Relaxed structures: PbV2O6

Shear strain was applied to PbV2O6 between [001] and [010]. The strain is the decrease of the right angle between them, in hundredths of a radian. Indices refer to the conventional cell of the ordered crystal (Pnma). Only the atoms relaxed in the strained cells.

PbV2O6 (Pnma), relaxed in PBEsol (Quantum ESPRESSO):
{"group": "Pnma", "cell": {"a": 9.771, "b": 3.62, "c": 12.691}, "sites": [["O", "4c", 0.0187, 0.75, 0.2437], ["O", "4c", 0.0299, 0.25, 0.4089], ["O", "4c", 0.1075, 0.75, 0.9732], ["O", "4c", 0.1752, 0.25, 0.6028], ["O", "4c", 0.1887, 0.75, 0.4304], ["O", "4c", 0.225, 0.75, 0.7844], ["Pb", "4c", 0.1301, 0.25, 0.1189], ["V", "4c", 0.0062, 0.25, 0.6277], ["V", "4c", 0.2388, 0.25, 0.4086]]}

PbV2O6 (Pnma), +1.2% shear strain between [001] and [010], relaxed in PBEsol (Quantum ESPRESSO):
{"group": "P2_1/c", "cell": {"a": 3.62, "b": 9.77, "c": 13.158, "beta": 105.28}, "sites": [["O", "4e", 0.003, 0.5187, 0.2564], ["O", "4e", 0.1484, 0.6751, 0.8972], ["O", "4e", 0.1811, 0.1887, 0.4304], ["O", "4e", 0.2759, 0.6075, 0.5269], ["O", "4e", 0.3402, 0.5299, 0.0912], ["O", "4e", 0.4614, 0.725, 0.7157], ["Pb", "4e", 0.3653, 0.1302, 0.1187], ["V", "4e", 0.1237, 0.5062, 0.8722], ["V", "4e", 0.3402, 0.7388, 0.0916]]}

PbV2O6 (Pnma), +2.4% shear strain between [001] and [010], relaxed in PBEsol (Quantum ESPRESSO):
{"group": "P2_1/c", "cell": {"a": 3.62, "b": 9.77, "c": 13.117, "beta": 104.64}, "sites": [["O", "4e", 0.0011, 0.0184, 0.244], ["O", "4e", 0.1498, 0.6754, 0.8975], ["O", "4e", 0.1818, 0.1887, 0.4304], ["O", "4e", 0.2751, 0.6074, 0.5271], ["O", "4e", 0.3388, 0.5298, 0.0908], ["O", "4e", 0.4572, 0.7254, 0.7158], ["Pb", "4e", 0.3611, 0.1304, 0.1185], ["V", "4e", 0.1259, 0.5064, 0.8725], ["V", "4e", 0.3388, 0.7387, 0.0916]]}

PbV2O6 (Pnma), +3.6% shear strain between [001] and [010], relaxed in PBEsol (Quantum ESPRESSO):
{"group": "P2_1/c", "cell": {"a": 3.62, "b": 9.77, "c": 13.076, "beta": 104.0}, "sites": [["O", "4e", 0.0057, 0.0179, 0.2444], ["O", "4e", 0.1516, 0.6758, 0.8979], ["O", "4e", 0.1827, 0.1887, 0.4303], ["O", "4e", 0.2745, 0.6074, 0.5276], ["O", "4e", 0.3372, 0.5295, 0.0904], ["O", "4e", 0.453, 0.7261, 0.716], ["Pb", "4e", 0.3565, 0.1308, 0.1181], ["V", "4e", 0.1284, 0.5066, 0.8729], ["V", "4e", 0.3373, 0.7386, 0.0917]]}
